Relaxed structures: FeCoAs2

Films of FeCoAs2 with (010) faces were cut to different thicknesses. Each has the bulk's composition, and bare surfaces. Indices refer to the conventional cell of the ordered crystal (Pmn21). The in-plane lattice was held at the bulk's, and all atoms relaxed.

The (010) surface of FeCoAs2 (Pmn21), 5.2 Å film, relaxed in PBEsol (GPAW) (doubtful):
8
Lattice="3.4089 0 0 0 5.8141 0 0 0 17.6623" pbc="T T F"
As 0 4.598 6.252
Fe 0 0.454 7.805
Co 1.704 4.506 7.771
As 1.704 2.071 7.912
As 0 4.978 9.751
Co 0 1.599 9.891
Fe 1.704 3.361 9.857
As 1.704 1.691 11.411

The (010) surface of FeCoAs2 (Pmn21), 10.4 Å film, relaxed in PBEsol (GPAW) (doubtful):
16
Lattice="3.4089 0 0 0 5.8141 0 0 0 22.8586" pbc="T T F"
As 0 3.398 6.524
Fe 0 1.228 7.521
Co 1.704 4.617 7.558
As 1.704 2.402 8.512
As 0 5.323 9.067
Co 0 1.73 10.129
Fe 1.704 4.073 10.13
As 1.704 0.485 11.152
As 0 3.392 11.706
Fe 0 1.166 12.728
Co 1.704 4.637 12.729
As 1.704 2.416 13.792
As 0 5.309 14.347
Co 0 1.71 15.301
Fe 1.704 4.136 15.338
As 1.704 0.491 16.335

The (010) surface of FeCoAs2 (Pmn21), 15.6 Å film, relaxed in PBEsol (GPAW) (doubtful):
24
Lattice="3.4089 0 0 0 5.8141 0 0 0 28.0548" pbc="T T F"
As 0 3.4 6.516
Fe 0 1.227 7.511
Co 1.704 4.618 7.553
As 1.704 2.403 8.502
As 0 5.323 9.058
Co 0 1.732 10.119
Fe 1.704 4.071 10.128
As 1.704 0.488 11.14
As 0 3.393 11.69
Fe 0 1.172 12.721
Co 1.704 4.648 12.73
As 1.704 2.408 13.762
As 0 5.315 14.293
Co 0 1.741 15.325
Fe 1.704 4.079 15.334
As 1.704 0.486 16.365
As 0 3.396 16.914
Fe 0 1.164 17.927
Co 1.704 4.639 17.936
As 1.704 2.416 18.997
As 0 5.31 19.553
Co 0 1.711 20.502
Fe 1.704 4.134 20.543
As 1.704 0.493 21.539
